Relaxed structures: InAl3N3As

In InAl3N3As, one As atom in 4 was replaced by Ge, Se or Te. All runs used one cell of 32 atoms, in which the atoms and the lattice relaxed.

InAl3N3As (Pm), relaxed in r2SCAN:
{"group": "Pm", "cell": {"a": 5.395, "b": 3.393, "c": 6.147, "beta": 90.62}, "sites": [["Al", "1a", 0.9757, 0, 0.718], ["Al", "1b", 0.4871, 0.5, 0.8339], ["Al", "1b", 0.9759, 0.5, 0.1106], ["As", "1a", 0.1035, 0, 0.3478], ["In", "1a", 0.5694, 0, 0.3334], ["N", "1a", 0.6193, 0, 0.7082], ["N", "1b", 0.1173, 0.5, 0.8327], ["N", "1b", 0.6318, 0.5, 0.1154]]}

InAl3N3As (Pm), relaxed in PBEsol:
{"group": "Pm", "cell": {"a": 5.407, "b": 3.373, "c": 6.163, "beta": 90.7}, "sites": [["Al", "1a", 0.9741, 0, 0.7194], ["Al", "1b", 0.4864, 0.5, 0.8328], ["Al", "1b", 0.9752, 0.5, 0.1092], ["As", "1a", 0.1056, 0, 0.3501], ["In", "1a", 0.5712, 0, 0.3338], ["N", "1a", 0.6185, 0, 0.7078], ["N", "1b", 0.1178, 0.5, 0.8321], ["N", "1b", 0.6311, 0.5, 0.1148]]}

InAl3N3As (Pm), relaxed in r2SCAN+SOC:
{"group": "Pm", "cell": {"a": 5.394, "b": 3.392, "c": 6.147, "beta": 90.61}, "sites": [["Al", "1a", 0.9757, 0, 0.7179], ["Al", "1b", 0.4872, 0.5, 0.834], ["Al", "1b", 0.9759, 0.5, 0.1105], ["As", "1a", 0.1034, 0, 0.3477], ["In", "1a", 0.5693, 0, 0.3334], ["N", "1a", 0.6194, 0, 0.7082], ["N", "1b", 0.1173, 0.5, 0.8327], ["N", "1b", 0.6318, 0.5, 0.1155]]}

InAl3N3As (Pm), relaxed in HSE06:
{"group": "Pm", "cell": {"a": 5.394, "b": 3.391, "c": 6.127, "beta": 90.71}, "sites": [["Al", "1a", 0.9753, 0, 0.7185], ["Al", "1b", 0.4872, 0.5, 0.834], ["Al", "1b", 0.9756, 0.5, 0.1106], ["As", "1a", 0.1044, 0, 0.3479], ["In", "1a", 0.5693, 0, 0.3327], ["N", "1a", 0.6192, 0, 0.7069], ["N", "1b", 0.1172, 0.5, 0.8327], ["N", "1b", 0.6317, 0.5, 0.1168]]}

Ge substituting for As in InAl3N3As (Pm), 1 in 4, relaxed in r2SCAN:
32
Lattice="-5.3795 0 -6.3478 5.457 0 -6.421 5.4183 -6.4929 -0.0366" pbc="T T T"
In 3.155 -3.266 -10.641
As 0.627 -2.946 -10.497
Ge 0.658 0 -10.403
N 3.411 -3.242 -8.288
Al 5.312 -3.269 -8.218
Al -0.106 -3.224 -8.182
N 3.445 0 -8.214
N -2.02 0 -8.144
Al -0.129 0 -8.078
N 0.69 -4.86 -7.492
Al 8.101 -4.876 -7.505
Al 2.683 -1.617 -7.468
Al 2.709 -4.854 -7.444
N 6.105 -4.852 -7.421
Al -2.709 -1.639 -7.407
N 0.687 -1.641 -7.385
Al -0.195 -5.005 -5.852
Al 5.223 -1.488 -5.888
N 8.826 -4.858 -5.759
N 3.507 -4.81 -5.717
Al 5.349 -4.77 -5.704
N -1.911 -1.683 -5.681
Al -0.07 -1.723 -5.667
N 3.408 -1.635 -5.723
In 3.116 -3.226 -4.256
In -2.282 0 -4.317
As 0.597 0 -4.156
In 3.154 0 -4.23
As 0.588 -3.547 -4.113
N 3.372 -3.251 -1.904
Al -0.128 0 -1.874
N 0.651 -1.633 -1.108

Ge substituting for As in InAl3N3As (Pm), 1 in 4, relaxed in PBEsol:
32
Lattice="-5.377 0 -6.3312 5.4718 0 -6.4189 5.4244 -6.4777 -0.0439" pbc="T T T"
In 3.175 -3.26 -10.626
As 0.65 -2.912 -10.473
Ge 0.686 0 -10.373
N 3.421 -3.232 -8.287
Al 5.323 -3.261 -8.211
Al -0.101 -3.217 -8.167
N 3.458 0 -8.218
N -2.018 0 -8.142
Al -0.125 0 -8.048
Al 8.112 -4.865 -7.511
N 0.707 -4.848 -7.493
Al 2.687 -1.612 -7.467
Al 2.714 -4.84 -7.441
N 6.126 -4.839 -7.42
Al -2.71 -1.638 -7.397
N 0.701 -1.639 -7.376
Al -0.194 -5.007 -5.854
Al 5.23 -1.47 -5.898
N 8.833 -4.85 -5.757
N 3.519 -4.799 -5.712
Al 5.368 -4.743 -5.697
N -1.906 -1.678 -5.668
Al -0.056 -1.735 -5.653
N 3.409 -1.628 -5.713
In 3.128 -3.218 -4.251
In -2.267 0 -4.304
As 0.619 0 -4.151
In 3.173 0 -4.214
As 0.602 -3.565 -4.098
N 3.374 -3.246 -1.911
Al -0.124 0 -1.877
N 0.66 -1.63 -1.118

Ge substituting for As in InAl3N3As (Pm), 1 in 4, relaxed in HSE06:
32
Lattice="-5.3688 0 -6.3334 5.4638 0 -6.4213 5.4163 -6.4795 -0.044" pbc="T T T"
In 3.166 -3.256 -10.632
As 0.649 -2.909 -10.48
Ge 0.685 0 -10.382
N 3.419 -3.233 -8.302
Al 5.318 -3.263 -8.216
Al -0.099 -3.216 -8.172
N 3.461 0 -8.188
N -2.01 0 -8.133
Al -0.124 0 -8.052
Al 8.109 -4.866 -7.505
N 0.699 -4.849 -7.486
Al 2.692 -1.613 -7.461
Al 2.721 -4.841 -7.443
N 6.114 -4.839 -7.416
Al -2.696 -1.639 -7.399
N 0.698 -1.641 -7.372
Al -0.201 -4.997 -5.857
Al 5.215 -1.482 -5.901
N 8.822 -4.838 -5.752
N 3.519 -4.788 -5.716
Al 5.36 -4.745 -5.702
N -1.897 -1.692 -5.672
Al -0.057 -1.734 -5.658
N 3.406 -1.641 -5.708
In 3.119 -3.224 -4.254
In -2.264 0 -4.342
As 0.603 0 -4.152
In 3.156 0 -4.237
As 0.602 -3.57 -4.103
N 3.372 -3.246 -1.924
Al -0.128 0 -1.874
N 0.652 -1.631 -1.108

Se substituting for As in InAl3N3As (Pm), 1 in 4, relaxed in r2SCAN:
32
Lattice="-5.3877 0 -6.1772 5.4363 0 -6.2228 5.412 -6.7591 -0.0228" pbc="T T T"
In 3.132 -3.383 -10.348
Se 0.605 0 -10.248
N 3.391 -3.376 -7.986
Al 5.3 -3.38 -7.971
N -2.006 0 -8.01
N 3.371 0 -8.027
Al -0.112 -3.379 -7.949
Al -0.113 0 -7.888
N 6.078 -5.078 -7.268
Al 8.089 -5.072 -7.262
N 0.669 -5.082 -7.232
Al 2.679 -5.066 -7.244
Al -2.733 -1.693 -7.221
N 0.666 -1.681 -7.245
Al 2.677 -1.687 -7.239
Al 5.282 -1.724 -5.565
N 3.43 -5.079 -5.517
Al 5.288 -5.054 -5.545
N 8.862 -5.1 -5.535
Al -0.13 -5.035 -5.542
N -1.982 -1.68 -5.495
Al -0.124 -1.705 -5.522
N 3.45 -1.659 -5.512
In 3.108 -3.376 -4.148
As 5.985 -3.36 -4.063
In -2.231 0 -4.117
In 3.049 0 -4.144
As 0.573 -3.399 -4.04
As 0.546 0 -4.046
N 3.366 -3.383 -1.786
Al -0.138 0 -1.747
N 0.645 -1.677 -1.032

Se substituting for As in InAl3N3As (Pm), 1 in 4, relaxed in PBEsol:
32
Lattice="-5.3844 0 -6.1557 5.446 0 -6.2126 5.4152 -6.7558 -0.0284" pbc="T T T"
In 3.153 -3.382 -10.322
Se 0.623 0 -10.214
N 3.396 -3.374 -7.978
N -2.005 0 -7.993
N 3.375 0 -8.016
Al -0.105 -3.379 -7.919
Al 5.31 -3.377 -7.947
Al -0.107 0 -7.86
N 6.093 -5.074 -7.264
Al 8.095 -5.069 -7.259
N 0.68 -5.08 -7.221
Al 2.681 -5.064 -7.236
Al -2.734 -1.691 -7.207
N 0.678 -1.682 -7.235
Al 2.679 -1.687 -7.23
Al 5.293 -1.724 -5.555
N 3.432 -5.075 -5.502
N 8.869 -5.096 -5.525
Al -0.122 -5.032 -5.526
Al 5.299 -5.049 -5.538
N -1.983 -1.681 -5.474
Al -0.117 -1.706 -5.51
N 3.453 -1.66 -5.497
In 3.122 -3.373 -4.138
In -2.225 0 -4.105
In 3.06 0 -4.135
As 0.59 -3.396 -4.021
As 6.005 -3.36 -4.05
As 0.557 0 -4.031
N 3.365 -3.382 -1.794
Al -0.141 0 -1.735
N 0.649 -1.676 -1.037

Se substituting for As in InAl3N3As (Pm), 1 in 4, relaxed in HSE06:
32
Lattice="-5.3856 0 -6.1542 5.4422 0 -6.2066 5.4139 -6.7532 -0.0262" pbc="T T T"
In 3.141 -3.381 -10.319
Se 0.617 0 -10.217
N 3.397 -3.373 -7.97
N -2.001 0 -7.994
N 3.377 0 -8.014
Al -0.109 -3.377 -7.919
Al 5.305 -3.376 -7.945
Al -0.109 0 -7.861
N 6.086 -5.074 -7.25
N 0.675 -5.078 -7.21
Al 2.686 -5.062 -7.223
Al 8.097 -5.067 -7.244
Al -2.728 -1.692 -7.196
N 0.672 -1.68 -7.224
Al 2.684 -1.686 -7.218
Al 5.284 -1.721 -5.552
N 3.433 -5.076 -5.492
N 8.868 -5.096 -5.513
Al -0.13 -5.032 -5.526
Al 5.29 -5.049 -5.534
N -1.981 -1.677 -5.466
Al -0.124 -1.704 -5.508
N 3.454 -1.657 -5.487
In 3.112 -3.372 -4.139
As 5.996 -3.358 -4.053
In -2.229 0 -4.104
In 3.053 0 -4.133
As 0.582 -3.395 -4.027
As 0.554 0 -4.035
N 3.369 -3.381 -1.79
Al -0.14 0 -1.738
N 0.647 -1.675 -1.03

Te substituting for As in InAl3N3As (Pm), 1 in 4, relaxed in r2SCAN:
32
Lattice="-5.4033 0 -6.2275 5.4679 0 -6.2877 5.4356 -6.7971 -0.0301" pbc="T T T"
In 3.139 -3.397 -10.45
Te 0.672 0 -10.306
N 3.407 -3.398 -8.094
Al 5.324 -3.416 -8.069
N 3.427 0 -8.069
Al -0.112 -3.381 -8.039
N -2.039 0 -8.008
Al -0.155 0 -7.857
Al 8.129 -5.099 -7.351
N 0.674 -5.082 -7.319
Al 2.696 -5.088 -7.302
N 6.107 -5.097 -7.319
Al -2.74 -1.709 -7.272
N 0.671 -1.7 -7.289
Al 2.694 -1.698 -7.321
Al -0.164 -4.993 -5.651
Al 5.271 -1.804 -5.681
N 3.481 -5.073 -5.578
Al 5.341 -5.066 -5.589
N 8.878 -5.087 -5.616
Al -0.095 -1.731 -5.559
N 3.442 -1.71 -5.586
N -1.955 -1.724 -5.548
In 3.107 -3.4 -4.192
In -2.113 0 -4.175
In 3.091 0 -4.221
As 0.572 -3.412 -4.076
As 6.008 -3.385 -4.106
As 0.579 0 -4.082
N 3.375 -3.4 -1.836
Al -0.121 0 -1.753
N 0.642 -1.715 -1.062

Te substituting for As in InAl3N3As (Pm), 1 in 4, relaxed in PBEsol:
32
Lattice="-5.4002 0 -6.1986 5.4787 0 -6.2706 5.4394 -6.7934 -0.036" pbc="T T T"
In 3.159 -3.391 -10.415
Te 0.698 0 -10.264
N 3.413 -3.394 -8.067
N 3.434 0 -8.054
Al -0.107 -3.379 -7.999
Al 5.333 -3.415 -8.035
N -2.04 0 -8.002
Al -0.151 0 -7.821
N 0.686 -5.081 -7.301
Al 2.696 -5.084 -7.287
N 6.123 -5.095 -7.308
Al 8.135 -5.097 -7.339
Al -2.743 -1.709 -7.251
N 0.684 -1.699 -7.273
Al 2.695 -1.696 -7.303
Al 5.28 -1.803 -5.665
N 3.485 -5.078 -5.56
Al 5.354 -5.062 -5.575
N 8.882 -5.091 -5.594
Al -0.16 -4.991 -5.629
N 3.442 -1.702 -5.558
N -1.954 -1.715 -5.524
Al -0.085 -1.731 -5.539
In 3.12 -3.402 -4.181
In -2.099 0 -4.153
In 3.107 0 -4.196
As 0.586 -3.412 -4.052
As 6.025 -3.381 -4.088
As 0.596 0 -4.063
N 3.374 -3.399 -1.832
Al -0.121 0 -1.74
N 0.647 -1.712 -1.067

Te substituting for As in InAl3N3As (Pm), 1 in 4, relaxed in r2SCAN+SOC:
32
Lattice="-5.4032 0 -6.229 5.4678 0 -6.2891 5.4355 -6.7944 -0.0301" pbc="T T T"
In 3.138 -3.396 -10.451
Te 0.672 0 -10.308
N 3.407 -3.396 -8.097
Al 5.324 -3.415 -8.071
N 3.427 0 -8.069
Al -0.112 -3.379 -8.041
N -2.039 0 -8.005
Al -0.156 0 -7.859
Al 8.129 -5.097 -7.353
N 0.675 -5.08 -7.321
Al 2.696 -5.086 -7.303
N 6.107 -5.095 -7.32
Al -2.74 -1.708 -7.273
N 0.671 -1.699 -7.29
Al 2.694 -1.698 -7.323
Al -0.165 -4.991 -5.653
Al 5.271 -1.803 -5.683
N 3.48 -5.069 -5.578
Al 5.34 -5.064 -5.591
N 8.877 -5.083 -5.618
Al -0.095 -1.73 -5.561
N 3.442 -1.711 -5.588
N -1.955 -1.725 -5.548
In 3.106 -3.398 -4.192
In -2.113 0 -4.177
In 3.092 0 -4.224
As 0.573 -3.411 -4.077
As 6.008 -3.384 -4.107
As 0.579 0 -4.083
N 3.375 -3.398 -1.838
Al -0.122 0 -1.754
N 0.642 -1.714 -1.062

Te substituting for As in InAl3N3As (Pm), 1 in 4, relaxed in HSE06:
32
Lattice="-5.3997 0 -6.2043 5.4738 0 -6.2725 5.4368 -6.7879 -0.0341" pbc="T T T"
In 3.148 -3.393 -10.421
Te 0.684 0 -10.274
N 3.414 -3.393 -8.083
N 3.434 0 -8.055
Al -0.108 -3.376 -8.01
Al 5.329 -3.412 -8.044
N -2.033 0 -7.987
Al -0.152 0 -7.83
N 0.68 -5.076 -7.297
Al 2.703 -5.081 -7.281
N 6.114 -5.091 -7.303
Al 8.137 -5.092 -7.335
N 0.677 -1.697 -7.269
Al 2.7 -1.696 -7.301
Al -2.734 -1.707 -7.247
Al 5.274 -1.8 -5.668
N 3.483 -5.064 -5.553
Al 5.342 -5.058 -5.579
N 8.883 -5.079 -5.596
Al -0.163 -4.988 -5.634
N 3.446 -1.709 -5.562
N -1.953 -1.724 -5.519
Al -0.094 -1.73 -5.544
In 3.111 -3.394 -4.183
In -2.109 0 -4.164
In 3.096 0 -4.214
As 0.582 -3.408 -4.062
As 6.019 -3.38 -4.097
As 0.585 0 -4.071
N 3.377 -3.395 -1.844
Al -0.123 0 -1.744
N 0.643 -1.711 -1.059
